Relaxed structures: PdSb

Hydrostatic pressure was applied to PdSb. The atoms and the lattice relaxed at each pressure.

PdSb (P63/mmc), relaxed in PBEsol (VASP):
{"group": "P6_3/mmc", "cell": {"a": 4.084, "c": 5.576}, "sites": [["Pd", "2a", 0, 0, 0], ["Sb", "2c", "1/3", "2/3", 0.25]]}

PdSb (P63/mmc), relaxed in SCAN (GPAW):
{"group": "P6_3/mmc", "cell": {"a": 4.08, "c": 5.633}, "sites": [["Pd", "2a", 0, 0, 0], ["Sb", "2c", "1/3", "2/3", 0.25]]}

PdSb (P63/mmc), at 1 GPa, relaxed in PBEsol (VASP):
{"group": "P6_3/mmc", "cell": {"a": 4.073, "c": 5.561}, "sites": [["Pd", "2a", 0, 0, 0], ["Sb", "2c", "1/3", "2/3", 0.25]]}

PdSb (P63/mmc), at 1 GPa, relaxed in PBE (SIESTA):
{"group": "P6_3/mmc", "cell": {"a": 4.14, "c": 5.731}, "sites": [["Pd", "2a", 0, 0, 0], ["Sb", "2c", "1/3", "2/3", 0.25]]}

PdSb (P63/mmc), at 2 GPa, relaxed in PBEsol (VASP):
{"group": "P6_3/mmc", "cell": {"a": 4.063, "c": 5.546}, "sites": [["Pd", "2a", 0, 0, 0], ["Sb", "2c", "1/3", "2/3", 0.25]]}

PdSb (P63/mmc), at 2 GPa, relaxed in PBE (SIESTA):
{"group": "P6_3/mmc", "cell": {"a": 4.129, "c": 5.71}, "sites": [["Pd", "2a", 0, 0, 0], ["Sb", "2c", "1/3", "2/3", 0.25]]}

PdSb (P63/mmc), at 4 GPa, relaxed in PBEsol (VASP):
{"group": "P6_3/mmc", "cell": {"a": 4.043, "c": 5.519}, "sites": [["Pd", "2a", 0, 0, 0], ["Sb", "2c", "1/3", "2/3", 0.25]]}

PdSb (P63/mmc), at 4 GPa, relaxed in PBE (Quantum ESPRESSO):
{"group": "P6_3/mmc", "cell": {"a": 4.096, "c": 5.628}, "sites": [["Pd", "2a", 0, 0, 0], ["Sb", "2c", "1/3", "2/3", 0.25]]}

PdSb (P63/mmc), at 4 GPa, relaxed in SCAN (GPAW):
{"group": "P6_3/mmc", "cell": {"a": 4.039, "c": 5.571}, "sites": [["Pd", "2a", 0, 0, 0], ["Sb", "2c", "1/3", "2/3", 0.25]]}
